Relaxed structures: BaTiO3

In BaTiO3, a fraction x of the Ba atoms was replaced by Pb. Every composition used one cell of 10 atoms with 2 of these sites, and the atoms and the lattice relaxed.

BaPbTi2O6 (Imm2), relaxed in PBE:
{"group": "Imm2", "cell": {"a": 5.752, "b": 7.868, "c": 5.866}, "sites": [["Ba", "2b", 0, 0.5, 0.9875], ["O", "2a", 0, 0, 0.5296], ["O", "2b", 0, 0.5, 0.5249], ["O", "8e", 0.2453, 0.2561, 0.2749], ["Pb", "2a", 0, 0, 0.9481], ["Ti", "4d", 0, 0.253, 0.4752]]}
